Relaxed structures: Cu3PSe4

In Cu3PSe4, one P atom in 4 was replaced by Si, Ge or As. All runs used one cell of 32 atoms, in which the atoms and the lattice relaxed.

Cu3PSe4 (I-42m), relaxed in r2SCAN:
{"group": "I-42m", "cell": {"a": 5.503, "c": 10.802}, "sites": [["Cu", "2a", 0, 0, 0], ["Cu", "4d", 0, 0.5, 0.25], ["P", "2b", 0, 0, 0.5], ["Se", "8i", 0.2387, 0.2387, 0.3766]]}

Cu3PSe4 (I-42m), relaxed in PBEsol:
{"group": "I-42m", "cell": {"a": 5.465, "c": 10.728}, "sites": [["Cu", "2a", 0, 0, 0], ["Cu", "4d", 0, 0.5, 0.25], ["P", "2b", 0, 0, 0.5], ["Se", "8i", 0.2418, 0.2418, 0.3755]]}

Cu3PSe4 (I-42m), relaxed in r2SCAN+D3(BJ)-ATM:
{"group": "I-42m", "cell": {"a": 5.478, "c": 10.753}, "sites": [["Cu", "2a", 0, 0, 0], ["Cu", "4d", 0, 0.5, 0.25], ["P", "2b", 0, 0, 0.5], ["Se", "8i", 0.2391, 0.2391, 0.3766]]}

Cu3PSe4 (I-42m), relaxed in HISS:
{"group": "I-42m", "cell": {"a": 5.531, "c": 10.778}, "sites": [["Cu", "2a", 0, 0, 0], ["Cu", "4d", 0, 0.5, 0.25], ["P", "2b", 0, 0, 0.5], ["Se", "8i", 0.2313, 0.2313, 0.3792]]}

Si substituting for P in Cu3PSe4 (I-42m), 1 in 4, relaxed in r2SCAN:
{"group": "I-4m2", "cell": {"a": 7.76, "c": 21.749}, "sites": [["Cu", "4e", 0, 0, 0.2519], ["Cu", "4f", 0, 0.5, 0.5002], ["Cu", "16j", 0.2482, 0.2504, 0.1249], ["P", "2a", 0, 0, 0], ["P", "2c", 0, 0.5, 0.25], ["P", "2d", 0, 0.5, 0.75], ["Se", "8i", 0, 0.2399, 0.9381], ["Se", "8i", 0, 0.2413, 0.4385], ["Se", "8i", 0, 0.2585, 0.1894], ["Se", "8i", 0, 0.2615, 0.6872], ["Si", "2b", 0, 0, 0.5]]}

Si substituting for P in Cu3PSe4 (I-42m), 1 in 4, relaxed in PBEsol:
{"group": "I-4m2", "cell": {"a": 7.706, "c": 21.581}, "sites": [["Cu", "4e", 0, 0, 0.2521], ["Cu", "4f", 0, 0.5, 0.5004], ["Cu", "16j", 0.2478, 0.2503, 0.125], ["P", "2a", 0, 0, 0], ["P", "2c", 0, 0.5, 0.25], ["P", "2d", 0, 0.5, 0.75], ["Se", "8i", 0, 0.2427, 0.9375], ["Se", "8i", 0, 0.244, 0.438], ["Se", "8i", 0, 0.2553, 0.1889], ["Se", "8i", 0, 0.2589, 0.6865], ["Si", "2b", 0, 0, 0.5]]}

Si substituting for P in Cu3PSe4 (I-42m), 1 in 4, relaxed in r2SCAN+D3(BJ)-ATM:
{"group": "I-4m2", "cell": {"a": 7.721, "c": 21.668}, "sites": [["Cu", "4e", 0, 0, 0.252], ["Cu", "4f", 0, 0.5, 0.5002], ["Cu", "16j", 0.248, 0.2504, 0.125], ["P", "2a", 0, 0, 0], ["P", "2c", 0, 0.5, 0.25], ["P", "2d", 0, 0.5, 0.75], ["Se", "8i", 0, 0.2402, 0.9381], ["Se", "8i", 0, 0.2417, 0.4384], ["Se", "8i", 0, 0.2581, 0.1894], ["Se", "8i", 0, 0.2613, 0.6872], ["Si", "2b", 0, 0, 0.5]]}

Ge substituting for P in Cu3PSe4 (I-42m), 1 in 4, relaxed in r2SCAN:
{"group": "I-4m2", "cell": {"a": 7.773, "c": 21.833}, "sites": [["Cu", "4e", 0, 0, 0.2534], ["Cu", "4f", 0, 0.5, 0.0005], ["Cu", "16j", 0.2467, 0.2488, 0.1256], ["Ge", "2b", 0, 0, 0.5], ["P", "2a", 0, 0, 0], ["P", "2c", 0, 0.5, 0.25], ["P", "2d", 0, 0.5, 0.75], ["Se", "8i", 0, 0.2402, 0.9383], ["Se", "8i", 0, 0.249, 0.4357], ["Se", "8i", 0, 0.2567, 0.1904], ["Se", "8i", 0, 0.2627, 0.6868]]}

Ge substituting for P in Cu3PSe4 (I-42m), 1 in 4, relaxed in PBEsol:
{"group": "I-4m2", "cell": {"a": 7.717, "c": 21.683}, "sites": [["Cu", "4e", 0, 0, 0.2537], ["Cu", "4f", 0, 0.5, 0.0002], ["Cu", "16j", 0.2462, 0.2486, 0.1257], ["Ge", "2b", 0, 0, 0.5], ["P", "2a", 0, 0, 0], ["P", "2c", 0, 0.5, 0.25], ["P", "2d", 0, 0.5, 0.75], ["Se", "8i", 0, 0.2431, 0.9377], ["Se", "8i", 0, 0.2517, 0.4352], ["Se", "8i", 0, 0.2534, 0.1901], ["Se", "8i", 0, 0.2601, 0.686]]}

Ge substituting for P in Cu3PSe4 (I-42m), 1 in 4, relaxed in r2SCAN+D3(BJ)-ATM:
{"group": "I-4m2", "cell": {"a": 7.736, "c": 21.736}, "sites": [["Cu", "4e", 0, 0, 0.2535], ["Cu", "4f", 0, 0.5, 0.0004], ["Cu", "16j", 0.2465, 0.2487, 0.1257], ["Ge", "2b", 0, 0, 0.5], ["P", "2a", 0, 0, 0], ["P", "2c", 0, 0.5, 0.25], ["P", "2d", 0, 0.5, 0.75], ["Se", "8i", 0, 0.2405, 0.9383], ["Se", "8i", 0, 0.2493, 0.4357], ["Se", "8i", 0, 0.2562, 0.1905], ["Se", "8i", 0, 0.2625, 0.6867]]}

As substituting for P in Cu3PSe4 (I-42m), 1 in 4, relaxed in r2SCAN:
{"group": "I-4m2", "cell": {"a": 7.807, "c": 21.732}, "sites": [["As", "2b", 0, 0, 0.5], ["Cu", "4e", 0, 0, 0.2524], ["Cu", "4f", 0, 0.5, 0.0015], ["Cu", "16j", 0.2472, 0.2478, 0.126], ["P", "2a", 0, 0, 0], ["P", "2c", 0, 0.5, 0.25], ["P", "2d", 0, 0.5, 0.75], ["Se", "8i", 0, 0.2391, 0.9386], ["Se", "8i", 0, 0.2506, 0.4344], ["Se", "8i", 0, 0.2583, 0.1901], ["Se", "8i", 0, 0.2631, 0.6876]]}

As substituting for P in Cu3PSe4 (I-42m), 1 in 4, relaxed in PBEsol:
{"group": "I-4m2", "cell": {"a": 7.757, "c": 21.556}, "sites": [["As", "2b", 0, 0, 0.5], ["Cu", "4e", 0, 0, 0.2525], ["Cu", "4f", 0, 0.5, 0.0007], ["Cu", "16j", 0.2473, 0.2477, 0.126], ["P", "2a", 0, 0, 0], ["P", "2c", 0, 0.5, 0.25], ["P", "2d", 0, 0.5, 0.75], ["Se", "8i", 0, 0.2426, 0.9377], ["Se", "8i", 0, 0.2544, 0.4338], ["Se", "8i", 0, 0.255, 0.1895], ["Se", "8i", 0, 0.26, 0.6868]]}

As substituting for P in Cu3PSe4 (I-42m), 1 in 4, relaxed in r2SCAN+D3(BJ)-ATM:
{"group": "I-4m2", "cell": {"a": 7.77, "c": 21.616}, "sites": [["As", "2b", 0, 0, 0.5], ["Cu", "4e", 0, 0, 0.2525], ["Cu", "4f", 0, 0.5, 0.0013], ["Cu", "16j", 0.2472, 0.2476, 0.126], ["P", "2a", 0, 0, 0], ["P", "2c", 0, 0.5, 0.25], ["P", "2d", 0, 0.5, 0.75], ["Se", "8i", 0, 0.2392, 0.9386], ["Se", "8i", 0, 0.2502, 0.4344], ["Se", "8i", 0, 0.2582, 0.19], ["Se", "8i", 0, 0.263, 0.6876]]}

As substituting for P in Cu3PSe4 (I-42m), 1 in 4, relaxed in HSE06:
{"group": "I-4m2", "cell": {"a": 7.866, "c": 21.755}, "sites": [["As", "2b", 0, 0, 0.5], ["Cu", "4e", 0, 0, 0.252], ["Cu", "4f", 0, 0.5, 0.0016], ["Cu", "16j", 0.2475, 0.2477, 0.8741], ["P", "2a", 0, 0, 0], ["P", "2c", 0, 0.5, 0.25], ["P", "2d", 0, 0.5, 0.75], ["Se", "8i", 0, 0.2331, 0.9396], ["Se", "8i", 0, 0.2438, 0.4356], ["Se", "8i", 0, 0.265, 0.1907], ["Se", "8i", 0, 0.2686, 0.6888]]}

As substituting for P in Cu3PSe4 (I-42m), 1 in 4, relaxed in HISS:
{"group": "I-4m2", "cell": {"a": 7.84, "c": 21.665}, "sites": [["As", "2b", 0, 0, 0.5], ["Cu", "4e", 0, 0, 0.2516], ["Cu", "4f", 0, 0.5, 0.0014], ["Cu", "16j", 0.2475, 0.2481, 0.8741], ["P", "2a", 0, 0, 0], ["P", "2c", 0, 0.5, 0.25], ["P", "2d", 0, 0.5, 0.75], ["Se", "8i", 0, 0.2316, 0.9399], ["Se", "8i", 0, 0.2414, 0.4362], ["Se", "8i", 0, 0.2673, 0.1909], ["Se", "8i", 0, 0.2702, 0.6894]]}
